Relaxed structures: SrCa2O3

In SrCa2O3, every O atom was replaced by S, Se or Te. Each began in the structure of SrCa2O3, and the atoms and the lattice relaxed within its symmetry.

SrCa2S3 (P-3m1), relaxed in PBEsol (VASP):
{"group": "P-3m1", "cell": {"a": 4.067, "c": 9.969}, "sites": [["Ca", "2d", "1/3", "2/3", 0.3391], ["S", "1b", 0, 0, 0.5], ["S", "2d", "1/3", "2/3", 0.8213], ["Sr", "1a", 0, 0, 0]]}

SrCa2Se3 (P-3m1), relaxed in PBEsol (VASP):
{"group": "P-3m1", "cell": {"a": 4.233, "c": 10.372}, "sites": [["Ca", "2d", "1/3", "2/3", 0.3388], ["Se", "1b", 0, 0, 0.5], ["Se", "2d", "1/3", "2/3", 0.8216], ["Sr", "1a", 0, 0, 0]]}
